Crystal record: AgSbO2 (P21/m)

AgSbO2 was modelled from CuBiO2 (P21/m) by replacing Cu by Li, then replacing Bi by Sb, then replacing Li by Ag.

Method
PBEsol: plane-wave DFT (VASP), gave the structure
HSE06: hybrid DFT (VASP), at the PBEsol geometry
SevenNet-l3i5: machine-learned potential, relaxed for itself

Computing times, on virtual CPUs of a shared Intel Xeon server
Method | k-points | One run
PBEsol (VASP) | 6×6×5 | 2.2 min on 1 CPU
r2SCAN (VASP) | 6×6×5 | 2.6 min on 2 CPUs
HSE06 (VASP) | 3×4×3 | 3.7 min on 12 CPUs
HSE06+BSE (VASP) | 7×8×6 | 2 h on 16 CPUs
SevenNet-l3i5 | n/a | under 1 s on 1 CPU
One run is the wall time to compute the 8-atom cell from scratch, at fixed geometry with those k-points, plus any analysis of its bands, orbitals and charges, which differs between methods. The time of a method with +BSE in its name includes its semilocal bands and screening, but not the run whose gap it borrows.

An atom moved by 1.1 Å as the cell relaxed, so its bonds may not be those that it was built with. Spin-orbit coupling is left out of the properties listed below, though the crystal holds Sb.

Structure
The crystal is monoclinic, P21/m (No. 11), with a = 5.796 Å, b = 4.129 Å, c = 6.346 Å, β = 116.6°. Its sites are O 2e (0.378, 1/4, 0.400), 2e (0.341, 3/4, 0.067); Ag 2e (0.246, 1/4, 0.871); Sb 2e (0.258, 3/4, 0.330). Ag has 3 O at 2.24 to 2.34 and 1 Sb at 2.61 Å.

Stability
At 0 K, PBEsol finds no imaginary vibration at the zone centre.

Properties
Property | Method and value
Band gap (eV) | PBEsol gives 1.23, HSE06 gives 2.40
Formation energy (eV/atom) | PBEsol gives −0.872, SevenNet-l3i5 gives −0.812
Volume per atom (Å³) | PBEsol gives 16.97, SevenNet-l3i5 gives 18.59
Mean static permittivity | PBEsol gives 14.1
Bulk modulus (GPa) | PBEsol gives 27, SevenNet-l3i5 gives 25
Harmonic-mean electron mass (m_e) | PBEsol gives 0.588

In PBEsol the gap is indirect; the valence edge is mainly Ag d and O p; the conduction edge is mainly Ag s and O p. PBEsol in the program Quantum ESPRESSO has no result, as it relaxes the crystal to another structure. SOGGA in the program VASP has no result, as it relaxes the crystal to another structure. Excitons were added by the Bethe-Salpeter equation (HSE06+BSE, in VASP), on r2SCAN bands moved rigidly to the gap of HSE06. In tests, such excitons' binding energies lay 10 to 90% above those of published calculations. The ions are held still. In a polar crystal their screening weakens the real binding, at times severalfold if it is well under 1 eV. In HSE06+BSE, the lowest direct exciton's binding energy is 0.32 eV. The binding energy counts from the smallest direct gap, and that exciton is dark or weak.